Relaxed structures: Sc4In3AlN8

In Sc4In3AlN8, every Al atom was replaced by Ga or Y. Each began in the structure of Sc4In3AlN8, and the atoms and the lattice relaxed within its symmetry.

Sc4In3GaN8 (Pm), relaxed in PBEsol (VASP):
{"group": "Pm", "cell": {"a": 5.54, "b": 3.198, "c": 10.552, "beta": 99.58}, "sites": [["Ga", "1b", 0.2575, 0.5, 0.2591], ["In", "1a", 0.0012, 0, 0.0043], ["In", "1b", 0.4976, 0.5, 0.0035], ["In", "1b", 0.7482, 0.5, 0.7437], ["N", "1a", 0.1301, 0, 0.3715], ["N", "1a", 0.3642, 0, 0.1408], ["N", "1a", 0.6236, 0, 0.8738], ["N", "1a", 0.8818, 0, 0.6158], ["N", "1b", 0.1312, 0.5, 0.8712], ["N", "1b", 0.3632, 0.5, 0.6187], ["N", "1b", 0.6272, 0.5, 0.3764], ["N", "1b", 0.8725, 0.5, 0.1332], ["Sc", "1a", 0.2485, 0, 0.7476], ["Sc", "1a", 0.4994, 0, 0.4953], ["Sc", "1a", 0.7519, 0, 0.2493], ["Sc", "1b", 0.002, 0.5, 0.4959]]}

Sc4In3YN8 (Pm), relaxed in r2SCAN (VASP):
{"group": "Pm", "cell": {"a": 5.673, "b": 3.279, "c": 10.773, "beta": 99.99}, "sites": [["In", "1a", 0.9983, 0, 0.9973], ["In", "1b", 0.5036, 0.5, 0.0007], ["In", "1b", 0.7477, 0.5, 0.745], ["N", "1a", 0.1181, 0, 0.3806], ["N", "1a", 0.3843, 0, 0.1242], ["N", "1a", 0.6252, 0, 0.8713], ["N", "1a", 0.8778, 0, 0.6204], ["N", "1b", 0.1287, 0.5, 0.87], ["N", "1b", 0.3649, 0.5, 0.6223], ["N", "1b", 0.6318, 0.5, 0.3801], ["N", "1b", 0.8673, 0.5, 0.1291], ["Sc", "1a", 0.2485, 0, 0.75], ["Sc", "1a", 0.5019, 0, 0.5037], ["Sc", "1a", 0.753, 0, 0.2536], ["Sc", "1b", 0.999, 0.5, 0.5021], ["Y", "1b", 0.25, 0.5, 0.2496]]}

Sc4In3YN8 (Pm), relaxed in PBEsol (VASP):
{"group": "Pm", "cell": {"a": 5.641, "b": 3.261, "c": 10.699, "beta": 99.97}, "sites": [["In", "1a", 0.9987, 0, 0.9977], ["In", "1b", 0.5039, 0.5, 0.0012], ["In", "1b", 0.7473, 0.5, 0.7439], ["N", "1a", 0.118, 0, 0.3804], ["N", "1a", 0.3849, 0, 0.1251], ["N", "1a", 0.6253, 0, 0.871], ["N", "1a", 0.8785, 0, 0.6192], ["N", "1b", 0.1292, 0.5, 0.8694], ["N", "1b", 0.363, 0.5, 0.6217], ["N", "1b", 0.6313, 0.5, 0.3806], ["N", "1b", 0.8673, 0.5, 0.1305], ["Sc", "1a", 0.2482, 0, 0.7499], ["Sc", "1a", 0.5017, 0, 0.5034], ["Sc", "1a", 0.7535, 0, 0.2542], ["Sc", "1b", 0.9992, 0.5, 0.5021], ["Y", "1b", 0.2502, 0.5, 0.2497]]}
